Relaxed structures: La2PtCu

In La2PtCu, every La atom was replaced by Y or Nd. Each began in the structure of La2PtCu, and the atoms and the lattice relaxed within its symmetry.

La2PtCu (Amm2), relaxed in PBEsol (VASP):
{"group": "Amm2", "cell": {"a": 4.482, "b": 3.967, "c": 10.898}, "sites": [["Cu", "2b", 0.5, 0, 0.5618], ["La", "2a", 0, 0, 0.9989], ["La", "2b", 0.5, 0, 0.2727], ["Pt", "2a", 0, 0, 0.712]]}

Nd2PtCu (Amm2), spin-polarized, relaxed in r2SCAN (VASP):
{"group": "Amm2", "cell": {"a": 4.488, "b": 3.978, "c": 10.786}, "sites": [["Cu", "2b", 0.5, 0, 0.5654], ["Nd", "2a", 0, 0, 0.9965], ["Nd", "2b", 0.5, 0, 0.2744], ["Pt", "2a", 0, 0, 0.709]]}

Y2PtCu (Amm2), held on the lattice of La2PtCu, relaxed in PBEsol (VASP):
{"group": "Amm2", "cell": {"a": 4.482, "b": 3.967, "c": 10.898}, "sites": [["Cu", "2b", 0.5, 0, 0.5649], ["Pt", "2a", 0, 0, 0.7079], ["Y", "2a", 0, 0, 0.0013], ["Y", "2b", 0.5, 0, 0.2712]]}

Y2PtCu (Amm2), held on the lattice of La2PtCu, relaxed in r2SCAN (VASP):
{"group": "Amm2", "cell": {"a": 4.555, "b": 4.015, "c": 11.047}, "sites": [["Cu", "2b", 0.5, 0, 0.5652], ["Pt", "2a", 0, 0, 0.7069], ["Y", "2a", 0, 0, 0.0029], ["Y", "2b", 0.5, 0, 0.2703]]}
